Relaxed structures: InGaAs2

In InGaAs2, every In atom was replaced by B or Al. Each began in the structure of InGaAs2, and the atoms and the lattice relaxed within its symmetry.

InGaAs2 (P-4m2), relaxed in PBEsol (VASP):
{"group": "P-4m2", "cell": {"a": 4.148, "c": 5.904}, "sites": [["As", "2g", 0, 0.5, 0.2303], ["Ga", "1b", 0.5, 0.5, 0], ["In", "1d", 0, 0, 0.5]]}

InGaAs2 (P-4m2), relaxed in PBE+D3(BJ) (CP2K):
{"group": "P-4m2", "cell": {"a": 4.173, "c": 5.944}, "sites": [["As", "2g", 0, 0.5, 0.2304], ["Ga", "1b", 0.5, 0.5, 0], ["In", "1d", 0, 0, 0.5]]}

BGaAs2 (P-4m2), relaxed in PBEsol (VASP):
{"group": "P-4m2", "cell": {"a": 3.65, "c": 5.354}, "sites": [["As", "2g", 0, 0.5, 0.2875], ["B", "1d", 0, 0, 0.5], ["Ga", "1b", 0.5, 0.5, 0]]}

BGaAs2 (P-4m2), relaxed in r2SCAN (GPAW):
{"group": "P-4m2", "cell": {"a": 3.665, "c": 5.374}, "sites": [["As", "2g", 0, 0.5, 0.2869], ["B", "1d", 0, 0, 0.5], ["Ga", "1b", 0.5, 0.5, 0]]}
